Relaxed structures: Pt2Ni3Al5

One point defect at a time was put into Pt2Ni3Al5: Pt-on-Al antisite (site 3 of 3); Ni vacancy (14-fold site); Ni vacancy (8-fold site). The perfect cell has 40 atoms. Its lattice was held, and the atoms relaxed.

A neutral Pt-on-Al antisite (site 3 of 3) in Pt2Ni3Al5 (P4/mmm), 40-atom cell, relaxed in r2SCAN:
{"group": "I4/mmm", "cell": {"a": 5.9, "c": 29.451}, "sites": [["Al", "2a", 0, 0, 0], ["Al", "4c", 0, 0.5, 0], ["Al", "4e", 0, 0, 0.0951], ["Al", "4e", 0, 0, 0.2028], ["Al", "4e", 0, 0, 0.2964], ["Al", "4e", 0, 0, 0.4099], ["Al", "8g", 0, 0.5, 0.094], ["Al", "8g", 0, 0.5, 0.2033], ["Ni", "8f", 0.25, 0.25, 0.25], ["Ni", "16m", 0.239, 0.239, 0.0484], ["Pt", "2b", 0, 0, 0.5], ["Pt", "16m", 0.2481, 0.2481, 0.3517]]}

A neutral Pt-on-Al antisite (site 3 of 3) in Pt2Ni3Al5 (P4/mmm), 40-atom cell, relaxed in PBEsol:
{"group": "I4/mmm", "cell": {"a": 5.893, "c": 29.417}, "sites": [["Al", "2a", 0, 0, 0], ["Al", "4c", 0, 0.5, 0], ["Al", "4e", 0, 0, 0.0952], ["Al", "4e", 0, 0, 0.2028], ["Al", "4e", 0, 0, 0.2964], ["Al", "4e", 0, 0, 0.4101], ["Al", "8g", 0, 0.5, 0.094], ["Al", "8g", 0, 0.5, 0.2033], ["Ni", "8f", 0.25, 0.25, 0.25], ["Ni", "16m", 0.2389, 0.2389, 0.0483], ["Pt", "2b", 0, 0, 0.5], ["Pt", "16m", 0.2479, 0.2479, 0.3517]]}

A neutral Ni vacancy (14-fold site) in Pt2Ni3Al5 (P4/mmm), 40-atom cell, relaxed in r2SCAN:
{"group": "I4mm", "cell": {"a": 5.9, "c": 29.451}, "sites": [["Al", "8c", 0.2435, 0.2435, 0.3428], ["Al", "8c", 0.2437, 0.2437, 0.251], ["Al", "8c", 0.2464, 0.2464, 0.6569], ["Al", "8c", 0.2474, 0.2474, 0.9527], ["Al", "8c", 0.249, 0.249, 0.0466], ["Ni", "2a", 0, 0, 0.0009], ["Ni", "2a", 0, 0, 0.2001], ["Ni", "2a", 0, 0, 0.4989], ["Ni", "2a", 0, 0, 0.705], ["Ni", "2a", 0, 0, 0.7978], ["Ni", "4b", 0, 0.5, 0.204], ["Ni", "4b", 0, 0.5, 0.2977], ["Ni", "4b", 0, 0.5, 0.4991], ["Pt", "2a", 0, 0, 0.1029], ["Pt", "2a", 0, 0, 0.3999], ["Pt", "2a", 0, 0, 0.5989], ["Pt", "2a", 0, 0, 0.8954], ["Pt", "4b", 0, 0.5, 0.103], ["Pt", "4b", 0, 0.5, 0.3974]]}

A neutral Ni vacancy (14-fold site) in Pt2Ni3Al5 (P4/mmm), 40-atom cell, relaxed in PBEsol:
{"group": "I4mm", "cell": {"a": 5.893, "c": 29.417}, "sites": [["Al", "8c", 0.243, 0.243, 0.3428], ["Al", "8c", 0.2433, 0.2433, 0.251], ["Al", "8c", 0.2461, 0.2461, 0.6569], ["Al", "8c", 0.2471, 0.2471, 0.9527], ["Al", "8c", 0.249, 0.249, 0.0466], ["Ni", "2a", 0, 0, 0.001], ["Ni", "2a", 0, 0, 0.1999], ["Ni", "2a", 0, 0, 0.4989], ["Ni", "2a", 0, 0, 0.7052], ["Ni", "2a", 0, 0, 0.7979], ["Ni", "4b", 0, 0.5, 0.204], ["Ni", "4b", 0, 0.5, 0.2977], ["Ni", "4b", 0, 0.5, 0.4991], ["Pt", "2a", 0, 0, 0.1029], ["Pt", "2a", 0, 0, 0.4003], ["Pt", "2a", 0, 0, 0.5988], ["Pt", "2a", 0, 0, 0.8953], ["Pt", "4b", 0, 0.5, 0.1029], ["Pt", "4b", 0, 0.5, 0.3974]]}

A neutral Ni vacancy (8-fold site) in Pt2Ni3Al5 (P4/mmm), 40-atom cell, relaxed in r2SCAN:
{"group": "I4/mmm", "cell": {"a": 5.9, "c": 29.451}, "sites": [["Al", "8f", 0.25, 0.25, 0.25], ["Al", "16m", 0.2436, 0.2436, 0.0456], ["Al", "16m", 0.2474, 0.2474, 0.3442], ["Ni", "2b", 0, 0, 0.5], ["Ni", "4c", 0, 0.5, 0], ["Ni", "4e", 0, 0, 0.2013], ["Ni", "4e", 0, 0, 0.2965], ["Ni", "8g", 0, 0.5, 0.202], ["Pt", "4e", 0, 0, 0.1022], ["Pt", "4e", 0, 0, 0.402], ["Pt", "8g", 0, 0.5, 0.1015]]}

A neutral Ni vacancy (8-fold site) in Pt2Ni3Al5 (P4/mmm), 40-atom cell, relaxed in PBEsol:
{"group": "I4/mmm", "cell": {"a": 5.893, "c": 29.417}, "sites": [["Al", "8f", 0.25, 0.25, 0.25], ["Al", "16m", 0.2432, 0.2432, 0.0456], ["Al", "16m", 0.247, 0.247, 0.3443], ["Ni", "2b", 0, 0, 0.5], ["Ni", "4c", 0, 0.5, 0], ["Ni", "4e", 0, 0, 0.2013], ["Ni", "4e", 0, 0, 0.2964], ["Ni", "8g", 0, 0.5, 0.202], ["Pt", "4e", 0, 0, 0.1025], ["Pt", "4e", 0, 0, 0.4023], ["Pt", "8g", 0, 0.5, 0.1013]]}
